Relaxed structures: La2Ir3PdSi4

In La2Ir3PdSi4, every La atom was replaced by Sc, Ce or Sm. Each began in the structure of La2Ir3PdSi4, and the atoms and the lattice relaxed within its symmetry.

La2Ir3PdSi4 (P-4m2), relaxed in vdW-DF3-opt2 (Quantum ESPRESSO):
{"group": "P-4m2", "cell": {"a": 4.247, "c": 9.885}, "sites": [["Ir", "1a", 0, 0, 0], ["Ir", "2g", 0, 0.5, 0.624], ["La", "2g", 0, 0.5, 0.2569], ["Pd", "1b", 0.5, 0.5, 0], ["Si", "1c", 0.5, 0.5, 0.5], ["Si", "1d", 0, 0, 0.5], ["Si", "2g", 0, 0.5, 0.8688]]}

La2Ir3PdSi4 (P-4m2), relaxed in PBEsol+U (VASP):
{"group": "P-4m2", "cell": {"a": 4.207, "c": 9.88}, "sites": [["Ir", "1a", 0, 0, 0], ["Ir", "2g", 0, 0.5, 0.6248], ["La", "2g", 0, 0.5, 0.2574], ["Pd", "1b", 0.5, 0.5, 0], ["Si", "1c", 0.5, 0.5, 0.5], ["Si", "1d", 0, 0, 0.5], ["Si", "2g", 0, 0.5, 0.8687]]}

La2Ir3PdSi4 (P-4m2), relaxed in HSEsol (our DFT code):
{"group": "P-4m2", "cell": {"a": 4.185, "c": 9.874}, "sites": [["Ir", "1a", 0, 0, 0], ["Ir", "2g", 0, 0.5, 0.6244], ["La", "2g", 0, 0.5, 0.2587], ["Pd", "1b", 0.5, 0.5, 0], ["Si", "1c", 0.5, 0.5, 0.5], ["Si", "1d", 0, 0, 0.5], ["Si", "2g", 0, 0.5, 0.8676]]}

La2Ir3PdSi4 (P-4m2), relaxed in HSE06 (our DFT code):
{"group": "P-4m2", "cell": {"a": 4.216, "c": 9.92}, "sites": [["Ir", "1a", 0, 0, 0], ["Ir", "2g", 0, 0.5, 0.6239], ["La", "2g", 0, 0.5, 0.2591], ["Pd", "1b", 0.5, 0.5, 0], ["Si", "1c", 0.5, 0.5, 0.5], ["Si", "1d", 0, 0, 0.5], ["Si", "2g", 0, 0.5, 0.8675]]}

Sc2Ir3PdSi4 (P-4m2), relaxed in vdW-DF3-opt2 (Quantum ESPRESSO):
{"group": "P-4m2", "cell": {"a": 3.993, "c": 10.0}, "sites": [["Ir", "1a", 0, 0, 0], ["Ir", "2g", 0, 0.5, 0.632], ["Pd", "1b", 0.5, 0.5, 0], ["Sc", "2g", 0, 0.5, 0.2562], ["Si", "1c", 0.5, 0.5, 0.5], ["Si", "1d", 0, 0, 0.5], ["Si", "2g", 0, 0.5, 0.8623]]}

Sc2Ir3PdSi4 (P-4m2), relaxed in PBEsol+U (VASP):
{"group": "P-4m2", "cell": {"a": 3.97, "c": 9.98}, "sites": [["Ir", "1a", 0, 0, 0], ["Ir", "2g", 0, 0.5, 0.6323], ["Pd", "1b", 0.5, 0.5, 0], ["Sc", "2g", 0, 0.5, 0.2563], ["Si", "1c", 0.5, 0.5, 0.5], ["Si", "1d", 0, 0, 0.5], ["Si", "2g", 0, 0.5, 0.8626]]}

Sc2Ir3PdSi4 (P-4m2), relaxed in r2SCAN (our DFT code):
{"group": "P-4m2", "cell": {"a": 3.986, "c": 9.986}, "sites": [["Ir", "1a", 0, 0, 0], ["Ir", "2g", 0, 0.5, 0.6321], ["Pd", "1b", 0.5, 0.5, 0], ["Sc", "2g", 0, 0.5, 0.2575], ["Si", "1c", 0.5, 0.5, 0.5], ["Si", "1d", 0, 0, 0.5], ["Si", "2g", 0, 0.5, 0.8626]]}

Sc2Ir3PdSi4 (P-4m2), relaxed in HSEsol (our DFT code):
{"group": "P-4m2", "cell": {"a": 3.95, "c": 9.917}, "sites": [["Ir", "1a", 0, 0, 0], ["Ir", "2g", 0, 0.5, 0.6326], ["Pd", "1b", 0.5, 0.5, 0], ["Sc", "2g", 0, 0.5, 0.2589], ["Si", "1c", 0.5, 0.5, 0.5], ["Si", "1d", 0, 0, 0.5], ["Si", "2g", 0, 0.5, 0.8627]]}

Sc2Ir3PdSi4 (P-4m2), relaxed in HSE06 (our DFT code):
{"group": "P-4m2", "cell": {"a": 3.978, "c": 9.954}, "sites": [["Ir", "1a", 0, 0, 0], ["Ir", "2g", 0, 0.5, 0.6322], ["Pd", "1b", 0.5, 0.5, 0], ["Sc", "2g", 0, 0.5, 0.2598], ["Si", "1c", 0.5, 0.5, 0.5], ["Si", "1d", 0, 0, 0.5], ["Si", "2g", 0, 0.5, 0.8626]]}

Ce2Ir3PdSi4 (P-4m2), spin-polarized, relaxed in PBEsol+U (VASP):
{"group": "P-4m2", "cell": {"a": 4.137, "c": 9.847}, "sites": [["Ce", "2g", 0, 0.5, 0.2589], ["Ir", "1a", 0, 0, 0], ["Ir", "2g", 0, 0.5, 0.6261], ["Pd", "1b", 0.5, 0.5, 0], ["Si", "1c", 0.5, 0.5, 0.5], ["Si", "1d", 0, 0, 0.5], ["Si", "2g", 0, 0.5, 0.867]]}

Ce2Ir3PdSi4 (P-4m2), spin-polarized, relaxed in HSEsol (our DFT code) (doubtful):
{"group": "P-4m2", "cell": {"a": 4.161, "c": 9.817}, "sites": [["Ce", "2g", 0, 0.5, 0.2595], ["Ir", "1a", 0, 0, 0], ["Ir", "2g", 0, 0.5, 0.625], ["Pd", "1b", 0.5, 0.5, 0], ["Si", "1c", 0.5, 0.5, 0.5], ["Si", "1d", 0, 0, 0.5], ["Si", "2g", 0, 0.5, 0.8668]]}

Ce2Ir3PdSi4 (P-4m2), spin-polarized, relaxed in HSE06 (our DFT code) (doubtful):
{"group": "P-4m2", "cell": {"a": 4.193, "c": 9.867}, "sites": [["Ce", "2g", 0, 0.5, 0.26], ["Ir", "1a", 0, 0, 0], ["Ir", "2g", 0, 0.5, 0.6246], ["Pd", "1b", 0.5, 0.5, 0], ["Si", "1c", 0.5, 0.5, 0.5], ["Si", "1d", 0, 0, 0.5], ["Si", "2g", 0, 0.5, 0.8669]]}

Sm2Ir3PdSi4 (P-4m2), spin-polarized, relaxed in HSEsol (our DFT code):
{"group": "P-4m2", "cell": {"a": 4.113, "c": 9.822}, "sites": [["Ir", "1a", 0, 0, 0], ["Ir", "2g", 0, 0.5, 0.6263], ["Pd", "1b", 0.5, 0.5, 0], ["Si", "1c", 0.5, 0.5, 0.5], ["Si", "1d", 0, 0, 0.5], ["Si", "2g", 0, 0.5, 0.8654], ["Sm", "2g", 0, 0.5, 0.2608]]}

Sm2Ir3PdSi4 (P-4m2), spin-polarized, relaxed in HSE06 (our DFT code):
{"group": "P-4m2", "cell": {"a": 4.142, "c": 9.875}, "sites": [["Ir", "1a", 0, 0, 0], ["Ir", "2g", 0, 0.5, 0.6259], ["Pd", "1b", 0.5, 0.5, 0], ["Si", "1c", 0.5, 0.5, 0.5], ["Si", "1d", 0, 0, 0.5], ["Si", "2g", 0, 0.5, 0.8653], ["Sm", "2g", 0, 0.5, 0.2612]]}

Sc2Ir3PdSi4 (P-4m2), held on the lattice of La2Ir3PdSi4, relaxed in PBEsol (our DFT code):
{"group": "P-4m2", "cell": {"a": 4.206, "c": 9.875}, "sites": [["Ir", "1a", 0, 0, 0], ["Ir", "2g", 0, 0.5, 0.6264], ["Pd", "1b", 0.5, 0.5, 0], ["Sc", "2g", 0, 0.5, 0.2699], ["Si", "1c", 0.5, 0.5, 0.5], ["Si", "1d", 0, 0, 0.5], ["Si", "2g", 0, 0.5, 0.8667]]}

Sc2Ir3PdSi4 (P-4m2), held on the lattice of La2Ir3PdSi4, relaxed in PBEsol+U (VASP):
{"group": "P-4m2", "cell": {"a": 4.207, "c": 9.881}, "sites": [["Ir", "1a", 0, 0, 0], ["Ir", "2g", 0, 0.5, 0.6266], ["Pd", "1b", 0.5, 0.5, 0], ["Sc", "2g", 0, 0.5, 0.2697], ["Si", "1c", 0.5, 0.5, 0.5], ["Si", "1d", 0, 0, 0.5], ["Si", "2g", 0, 0.5, 0.8669]]}

Sc2Ir3PdSi4 (P-4m2), held on the lattice of La2Ir3PdSi4, relaxed in r2SCAN (our DFT code):
{"group": "P-4m2", "cell": {"a": 4.24, "c": 9.919}, "sites": [["Ir", "1a", 0, 0, 0], ["Ir", "2g", 0, 0.5, 0.6262], ["Pd", "1b", 0.5, 0.5, 0], ["Sc", "2g", 0, 0.5, 0.2744], ["Si", "1c", 0.5, 0.5, 0.5], ["Si", "1d", 0, 0, 0.5], ["Si", "2g", 0, 0.5, 0.8672]]}

Sc2Ir3PdSi4 (P-4m2), held on the lattice of La2Ir3PdSi4, relaxed in HSEsol (our DFT code):
{"group": "P-4m2", "cell": {"a": 4.184, "c": 9.878}, "sites": [["Ir", "1a", 0, 0, 0], ["Ir", "2g", 0, 0.5, 0.6274], ["Pd", "1b", 0.5, 0.5, 0], ["Sc", "2g", 0, 0.5, 0.2749], ["Si", "1c", 0.5, 0.5, 0.5], ["Si", "1d", 0, 0, 0.5], ["Si", "2g", 0, 0.5, 0.867]]}

Sc2Ir3PdSi4 (P-4m2), held on the lattice of La2Ir3PdSi4, relaxed in HSE06 (our DFT code):
{"group": "P-4m2", "cell": {"a": 4.217, "c": 9.917}, "sites": [["Ir", "1a", 0, 0, 0], ["Ir", "2g", 0, 0.5, 0.627], ["Pd", "1b", 0.5, 0.5, 0], ["Sc", "2g", 0, 0.5, 0.2765], ["Si", "1c", 0.5, 0.5, 0.5], ["Si", "1d", 0, 0, 0.5], ["Si", "2g", 0, 0.5, 0.8672]]}
